Relaxed structures: PbO

In PbO, a fraction x of the Pb atoms was replaced by Sn. Every composition used one cell of 8 atoms with 4 of these sites, and the atoms and the lattice relaxed.

SnPb3O4 (I4mm), relaxed in PBE+D3(BJ):
{"group": "I4mm", "cell": {"a": 5.628, "c": 9.891}, "sites": [["O", "8c", 0.2442, 0.2442, 0.7533], ["Pb", "2a", 0, 0, 0.3724], ["Pb", "4b", 0, 0.5, 0.1272], ["Sn", "2a", 0, 0, 0.8598]]}
